Relaxed structures: PtAg2Cu3

Films of PtAg2Cu3 with (110) faces were cut to different thicknesses. Each has the bulk's composition, and bare surfaces. Indices refer to the conventional cell of the ordered crystal (Pmmm). The in-plane lattice was held at the bulk's, and all atoms relaxed.

PtAg2Cu3 (Pmmm), relaxed in PBEsol:
{"group": "Pmmm", "cell": {"a": 2.724, "b": 3.73, "c": 8.171}, "sites": [["Ag", "2q", 0, 0, 0.185], ["Cu", "1c", 0, 0, 0.5], ["Cu", "2t", 0.5, 0.5, 0.3507], ["Pt", "1f", 0.5, 0.5, 0]]}

The (110) surface of PtAg2Cu3 (Pmmm), 4.4 Å film, relaxed in r2SCAN:
12
Lattice="8.2224 0 0 0 4.6583 0 0 0 15.1997" pbc="T T F"
Ag 1.482 2.99 6.331
Ag 6.74 2.99 6.331
Pt 0 0.668 6.548
Cu 2.817 0.668 6.608
Cu 5.405 0.668 6.608
Cu 4.111 2.999 6.638
Cu 4.111 1.458 8.562
Cu 2.817 3.788 8.592
Cu 5.405 3.788 8.592
Pt 0 3.788 8.652
Ag 1.482 1.466 8.869
Ag 6.74 1.466 8.869

The (110) surface of PtAg2Cu3 (Pmmm), 4.4 Å film, relaxed in PBEsol:
12
Lattice="8.1705 0 0 0 4.6191 0 0 0 15.1997" pbc="T T F"
Ag 1.468 2.977 6.351
Ag 6.703 2.977 6.351
Pt 0 0.678 6.556
Cu 2.792 0.671 6.61
Cu 5.378 0.671 6.61
Cu 4.085 2.978 6.635
Cu 4.085 1.441 8.565
Pt 0 3.741 8.644
Cu 2.792 3.748 8.589
Cu 5.378 3.748 8.589
Ag 1.468 1.442 8.849
Ag 6.703 1.442 8.849

The (110) surface of PtAg2Cu3 (Pmmm), 6.6 Å film, relaxed in r2SCAN:
18
Lattice="8.2224 0 0 0 4.6583 0 0 0 17.3994" pbc="T T F"
Ag 1.501 2.923 6.33
Ag 6.721 2.923 6.33
Pt 0 0.554 6.468
Cu 2.857 0.573 6.62
Cu 5.365 0.573 6.62
Cu 4.111 2.905 6.718
Ag 1.482 1.418 8.7
Cu 4.111 1.418 8.7
Ag 6.74 1.418 8.7
Pt 0 3.747 8.7
Cu 2.833 3.747 8.7
Cu 5.389 3.747 8.7
Cu 4.111 4.589 10.681
Cu 2.857 2.264 10.779
Cu 5.365 2.264 10.779
Pt 0 2.282 10.931
Ag 1.501 4.572 11.07
Ag 6.721 4.572 11.07

The (110) surface of PtAg2Cu3 (Pmmm), 6.6 Å film, relaxed in PBEsol:
18
Lattice="8.1705 0 0 0 4.6191 0 0 0 17.3994" pbc="T T F"
Ag 1.481 2.921 6.362
Ag 6.689 2.921 6.362
Pt 0 0.581 6.484
Cu 2.83 0.587 6.624
Cu 5.34 0.587 6.624
Cu 4.085 2.896 6.719
Ag 1.47 1.406 8.7
Cu 4.085 1.406 8.7
Ag 6.7 1.406 8.7
Pt 0 3.716 8.7
Cu 2.809 3.716 8.7
Cu 5.362 3.716 8.7
Cu 4.085 4.535 10.681
Cu 2.83 2.225 10.775
Cu 5.34 2.225 10.775
Pt 0 2.232 10.916
Ag 1.481 4.511 11.038
Ag 6.689 4.511 11.038

The (110) surface of PtAg2Cu3 (Pmmm), 8.8 Å film, relaxed in r2SCAN:
24
Lattice="8.2224 0 0 0 4.6583 0 0 0 19.599" pbc="T T F"
Ag 1.502 2.908 6.309
Ag 6.721 2.908 6.309
Pt 0 0.55 6.435
Cu 2.87 0.531 6.641
Cu 5.352 0.531 6.641
Cu 4.111 2.858 6.749
Ag 1.487 1.416 8.676
Ag 6.736 1.416 8.676
Pt 0 3.717 8.652
Cu 2.857 3.71 8.735
Cu 5.365 3.71 8.735
Cu 4.111 1.35 8.756
Cu 4.111 4.524 10.843
Pt 0 2.158 10.947
Cu 2.857 2.164 10.864
Cu 5.365 2.164 10.864
Ag 1.487 4.459 10.923
Ag 6.736 4.459 10.923
Cu 4.111 3.017 12.85
Cu 2.87 0.686 12.958
Cu 5.352 0.686 12.958
Pt 0 0.666 13.164
Ag 1.502 2.967 13.29
Ag 6.721 2.967 13.29

The (110) surface of PtAg2Cu3 (Pmmm), 8.8 Å film, relaxed in PBEsol:
24
Lattice="8.1705 0 0 0 4.6191 0 0 0 19.599" pbc="T T F"
Ag 1.484 2.908 6.35
Ag 6.686 2.908 6.35
Pt 0 0.577 6.463
Cu 2.843 0.553 6.65
Cu 5.327 0.553 6.65
Cu 4.085 2.856 6.751
Ag 1.475 1.407 8.688
Ag 6.695 1.407 8.688
Pt 0 3.691 8.659
Cu 2.831 3.685 8.735
Cu 5.339 3.685 8.735
Cu 4.085 1.349 8.761
Cu 4.085 4.476 10.838
Pt 0 2.134 10.94
Cu 2.831 2.14 10.864
Cu 5.339 2.14 10.864
Ag 1.475 4.418 10.911
Ag 6.695 4.418 10.911
Cu 4.085 2.969 12.848
Cu 2.843 0.653 12.949
Cu 5.327 0.653 12.949
Pt 0 0.629 13.136
Ag 1.484 2.917 13.249
Ag 6.686 2.917 13.249
